Crystal record: Ga3Al5Sb8 (R3m)

Ga3Al5Sb8 was modelled from Ga3Al5P8 (R3m; itself made from AlP by substitution) by replacing P by Sb.

We optimised the atoms and lattice with plane-wave r2SCAN in our DFT code, keeping the symmetry. We then ran the hybrid HSE06 (our DFT code) on the result.

Computing times, on virtual CPUs of a shared AMD EPYC server
Method | k-points | One run
r2SCAN (our DFT code) | 7×7×7 | 3.3 min on 2 CPUs
r2SCAN+rVV10 (our DFT code) | 7×7×7 | 2.3 min on 2 CPUs
HSE06 (our DFT code) | 4×4×4 | 1.7 min on 6 CPUs
r2SCAN0+SOC (our DFT code) | 4×4×4 | 10 min on 16 CPUs
One run is the wall time to compute the 16-atom cell from scratch, at fixed geometry with those k-points, plus any analysis of its bands, orbitals and charges, which differs between methods.

Spin-orbit coupling is left out of the properties listed below, though the crystal holds Sb. For the thermal conductivity, force constants were fitted to randomly displaced supercells, with k-meshes of their own, for the phonons' Boltzmann equation with three-phonon, four-phonon and isotope scattering. The crystal is perfect, ordered and at its 0 K volume, and conduction and scattering by electrons are left out. With r2SCAN or PBEsol, half of about 90 measured crystals came within a fifth and nine in ten within a factor of 2, not counting the softest and most anharmonic, for which no value is given. Where no program gave Born charges under r2SCAN, PBEsol's were used, which in eleven tests changed a value by up to 4%. A random alloy can conduct several times less than an ordered one, and tens of times less if its masses differ widely. A learned potential lacks long-range dipole forces, and is typically 10 to 25% from DFT.

Trigonal, R3m (No. 160, hexagonal axes), with a = 4.358 Å, c = 85.345 Å
Al 3a (0, 0, 0.0001), 3a (0, 0, 3/4), 3a (0, 0, 0.4999), 3a (0, 0, 0.8750), 3a (0, 0, 0.2502)
Sb 3a (0, 0, 0.3438), 3a (0, 0, 0.7186), 3a (0, 0, 0.0937), 3a (0, 0, 0.4685), 3a (0, 0, 0.8437), 3a (0, 0, 0.2188), 3a (0, 0, 0.5939), 3a (0, 0, 0.9688)
Ga 3a (0, 0, 0.3750), 3a (0, 0, 0.1249), 3a (0, 0, 0.6251)

Property | Method and value
Band gap (eV) | r2SCAN gives 0.78, HSE06 gives 1.12
Formation energy (eV/atom) | r2SCAN gives −0.253
Volume per atom (Å³) | r2SCAN gives 29.24
Mean lattice thermal conductivity at 300 K (W/(m K)) | r2SCAN gives 34.9

In r2SCAN the gap is direct; the valence edge is mainly Sb p; the conduction edge is mainly Ga s and Sb s. r2SCAN0 typically makes a semiconductor's gap 0.7 eV too wide. The hybrid r2SCAN0+SOC in our DFT code disagrees on the band gap, giving 1.66 eV. Local-orbital PBEsol in the program CP2K disagrees on the band gap, giving 0.36 eV.

At 0 K, r2SCAN finds no imaginary vibration at the zone centre.